Relaxed structures: SrMgPdAg

Films of SrMgPdAg with (11-20) faces were cut to different thicknesses. Each has the bulk's composition, and bare surfaces. The in-plane lattice was held at the bulk's, and all atoms relaxed.

The (11-20) surface of SrMgPdAg (R3m), 4.6 Å film, relaxed in r2SCAN:
8
Lattice="7.5328 -0.0372 0 -1.8207 5.6586 0 0 0 15.296" pbc="T T F"
Mg 6.641 2.595 6.351
Ag 0.657 5.174 6.426
Sr 2.935 2.857 6.657
Pd 5.033 0.523 6.836
Pd 0.356 3.371 8.46
Sr 0.079 0.046 8.639
Ag 5.334 2.326 8.87
Mg 1.964 5.443 8.945

The (11-20) surface of SrMgPdAg (R3m), 4.6 Å film, relaxed in PBEsol:
8
Lattice="7.4367 0.0126 0 -1.7604 5.5735 0 0 0 15.296" pbc="T T F"
Mg 6.579 2.613 6.345
Ag 0.669 5.121 6.452
Sr 2.915 2.838 6.66
Pd 4.982 0.532 6.827
Pd 0.384 3.312 8.469
Sr 0.077 0.044 8.636
Ag 5.267 2.341 8.844
Mg 1.98 5.394 8.951

The (11-20) surface of SrMgPdAg (R3m), 9.2 Å film, relaxed in r2SCAN:
16
Lattice="7.5328 -0.0372 0 -1.8207 5.6586 0 0 0 19.8879" pbc="T T F"
Mg -0.836 2.665 6.482
Sr 2.921 2.852 6.535
Ag 0.628 5.113 6.486
Pd 4.993 0.568 6.637
Pd 0.441 3.387 8.713
Sr 5.712 5.613 8.731
Ag 5.249 2.271 8.812
Mg 2.069 5.523 8.865
Mg -0.787 2.712 11.023
Ag 0.572 5.119 11.076
Pd 5.118 0.539 11.175
Sr 2.856 2.802 11.157
Pd 0.316 3.416 13.251
Sr 0.065 0.042 13.353
Ag 5.305 2.265 13.402
Mg 2.02 5.475 13.406

The (11-20) surface of SrMgPdAg (R3m), 9.2 Å film, relaxed in PBEsol:
16
Lattice="7.4367 0.0126 0 -1.7604 5.5735 0 0 0 19.8879" pbc="T T F"
Mg -0.798 2.623 6.487
Ag 0.638 5.073 6.516
Pd 4.946 0.576 6.649
Sr 2.906 2.84 6.557
Pd 0.465 3.333 8.721
Sr 5.673 5.573 8.743
Ag 5.195 2.279 8.811
Mg 2.066 5.473 8.869
Mg -0.772 2.68 11.019
Sr 2.835 2.78 11.145
Ag 0.596 5.059 11.077
Pd 5.064 0.553 11.167
Pd 0.348 3.357 13.239
Sr 0.068 0.047 13.331
Ag 5.236 2.292 13.372
Mg 2.04 5.416 13.4

The (11-20) surface of SrMgPdAg (R3m), 11.5 Å film, relaxed in r2SCAN:
20
Lattice="7.5328 -0.0372 0 -1.8207 5.6586 0 0 0 22.1839" pbc="T T F"
Mg -0.816 2.649 6.488
Sr 2.933 2.863 6.55
Ag 0.614 5.11 6.476
Pd 4.992 0.571 6.627
Pd 0.438 3.372 8.732
Sr 5.703 5.601 8.733
Ag 5.277 2.287 8.811
Mg 2.023 5.544 8.83
Pd 5.075 0.579 11.092
Mg -0.756 2.697 11.092
Sr 2.865 2.818 11.092
Ag 0.576 5.079 11.092
Ag 5.277 2.287 13.373
Mg 2.023 5.544 13.354
Pd 0.438 3.372 13.452
Sr 5.703 5.601 13.451
Pd 4.992 0.571 15.557
Sr 2.933 2.863 15.634
Mg -0.816 2.649 15.696
Ag 0.614 5.11 15.707

The (11-20) surface of SrMgPdAg (R3m), 11.5 Å film, relaxed in PBEsol:
20
Lattice="7.4367 0.0126 0 -1.7604 5.5735 0 0 0 22.1839" pbc="T T F"
Mg -0.776 2.603 6.498
Ag 0.622 5.07 6.51
Pd 4.94 0.581 6.648
Sr 2.919 2.856 6.583
Pd 0.466 3.318 8.744
Sr 5.661 5.555 8.748
Ag 5.228 2.293 8.82
Mg 2.014 5.503 8.846
Pd 5.023 0.591 11.092
Mg -0.718 2.646 11.092
Sr 2.856 2.809 11.092
Ag 0.584 5.026 11.092
Mg 2.014 5.503 13.338
Ag 5.228 2.293 13.364
Pd 0.466 3.318 13.44
Sr 5.661 5.555 13.436
Pd 4.94 0.581 15.535
Sr 2.919 2.856 15.601
Mg -0.776 2.603 15.686
Ag 0.622 5.07 15.674
